Relaxed structures: PbGeMo2Te6

Biaxial strain was applied to PbGeMo2Te6 in the (0001) plane. Positive strain is tensile. Indices refer to the conventional cell of the ordered crystal (R3). The atoms and the rest of the lattice relaxed, so that the only stress is the imposed one.

PbGeMo2Te6 (R3), +1% biaxial strain in the (0001) plane, spin-polarized, relaxed in rev-vdW-DF2 (VASP):
{"group": "R3", "cell": {"a": 7.317, "c": 19.407}, "sites": [["Ge", "3a", 0, 0, 0.9685], ["Mo", "3a", 0, 0, 0.3175], ["Mo", "3a", 0, 0, 0.6561], ["Pb", "3a", 0, 0, 0.1289], ["Te", "9b", 0.0031, 0.3981, 0.0678], ["Te", "9b", 0.0129, 0.6682, 0.2419]]}

PbGeMo2Te6 (R3), +2% biaxial strain in the (0001) plane, spin-polarized, relaxed in rev-vdW-DF2 (VASP):
{"group": "R3", "cell": {"a": 7.389, "c": 19.141}, "sites": [["Ge", "3a", 0, 0, 0.0328], ["Mo", "3a", 0, 0, 0.3435], ["Mo", "3a", 0, 0, 0.6819], ["Pb", "3a", 0, 0, 0.8713], ["Te", "9b", 0.0016, 0.6799, 0.4249], ["Te", "9b", 0.0644, 0.3363, 0.2653]]}

PbGeMo2Te6 (R3), +3% biaxial strain in the (0001) plane, spin-polarized, relaxed in rev-vdW-DF2 (VASP):
{"group": "R3", "cell": {"a": 7.462, "c": 18.898}, "sites": [["Ge", "3a", 0, 0, 0.034], ["Mo", "3a", 0, 0, 0.3432], ["Mo", "3a", 0, 0, 0.6813], ["Pb", "3a", 0, 0, 0.8713], ["Te", "9b", 0.0019, 0.6802, 0.4249], ["Te", "9b", 0.0638, 0.3361, 0.2652]]}

PbGeMo2Te6 (R3), +3% biaxial strain in the (0001) plane, other dimensions held, spin-polarized, relaxed in rev-vdW-DF2 (VASP):
{"group": "R3", "cell": {"a": 7.462, "c": 19.695}, "sites": [["Ge", "3a", 0, 0, 0.0321], ["Mo", "3a", 0, 0, 0.3438], ["Mo", "3a", 0, 0, 0.6808], ["Pb", "3a", 0, 0, 0.8706], ["Te", "9b", 0.0057, 0.6802, 0.4222], ["Te", "9b", 0.0585, 0.3352, 0.2687]]}
